Crystal record: ScTa3Fe8 (P3m1)

The starting structure is that of TaFe2 (P6_3/mmc), with 1/4 of the Ta replaced by Sc in one ordered arrangement.

Method
Structure relaxed by PBE in the program VASP. Also run on that structure: r2SCAN (VASP) and WC (Quantum ESPRESSO).

Computing times, on virtual CPUs of a shared server
Method | k-points | One run
PBE (VASP) | 8×8×4 | not given
WC (Quantum ESPRESSO) | 8×8×4 | 41 min on 8 CPUs
r2SCAN (VASP) | 8×8×4 | not given
One run is the wall time to compute the 12-atom cell from scratch, at fixed geometry with those k-points, plus any analysis of its bands, orbitals and charges, which differs between methods.

The density of states is a broadened average over interpolated bands, and can be 20% or more from the value at the Fermi level itself. The spins were started parallel.

Structure
data_ScTa3Fe8
_symmetry_space_group_name_H-M 'P3m1'
_symmetry_Int_Tables_number 156
_cell_length_a 4.822
_cell_length_b 4.822
_cell_length_c 7.88
_cell_angle_alpha 90
_cell_angle_beta 90
_cell_angle_gamma 120
loop_
_atom_site_label
_atom_site_fract_x
_atom_site_fract_y
_atom_site_fract_z
Sc1 0.3333 0.6667 0.5631
Fe1 0.3374 0.1687 0.7527
Fe2 0.1678 0.3357 0.2477
Fe3 0 0 0.001
Fe4 0 0 0.4994
Ta1 0.6667 0.3333 0.4336
Ta2 0.3333 0.6667 0.9393
Ta3 0.6667 0.3333 0.0623

Properties
Method | Formation energy (eV/atom) | Spin moment per atom (μB) | Volume per atom (Å³) | Density of states within 0.4 eV of E_F (states/eV per atom)
PBE | −0.204 | 0.85 | 13.22 | 1.16
r2SCAN | n/a | 1.27 | n/a | 0.74
WC | n/a | 0.97 | n/a | 1.08

It has no band gap in PBE, and the states at the Fermi level are mainly Fe d. In Quantum ESPRESSO, PBE gives a spin moment per atom of 1.00 μB and a density of states within 0.4 eV of E_F of 1.04 states/eV per atom.